Relaxed structures: FeCo4Al5

In FeCo4Al5, every Al atom was replaced by In or Sn. Each began in the structure of FeCo4Al5, and the atoms and the lattice relaxed within its symmetry.

FeCo4In5 (P4/mmm), spin-polarized, relaxed in PBEsol (VASP):
{"group": "P4/mmm", "cell": {"a": 3.056, "c": 15.788}, "sites": [["Co", "2g", 0, 0, 0.2053], ["Co", "2g", 0, 0, 0.4021], ["Fe", "1a", 0, 0, 0], ["In", "1d", 0.5, 0.5, 0.5], ["In", "2h", 0.5, 0.5, 0.1064], ["In", "2h", 0.5, 0.5, 0.3034]]}

FeCo4Sn5 (P4/mmm), spin-polarized, relaxed in PBEsol (VASP):
{"group": "P4/mmm", "cell": {"a": 3.114, "c": 15.45}, "sites": [["Co", "2g", 0, 0, 0.2022], ["Co", "2g", 0, 0, 0.4004], ["Fe", "1a", 0, 0, 0], ["Sn", "1d", 0.5, 0.5, 0.5], ["Sn", "2h", 0.5, 0.5, 0.099], ["Sn", "2h", 0.5, 0.5, 0.2999]]}

FeCo4Sn5 (P4/mmm), held on the lattice of FeCo4Al5, relaxed in PBEsol (VASP):
{"group": "P4/mmm", "cell": {"a": 2.825, "c": 14.14}, "sites": [["Co", "2g", 0, 0, 0.1996], ["Co", "2g", 0, 0, 0.4], ["Fe", "1a", 0, 0, 0], ["Sn", "1d", 0.5, 0.5, 0.5], ["Sn", "2h", 0.5, 0.5, 0.1006], ["Sn", "2h", 0.5, 0.5, 0.3002]]}
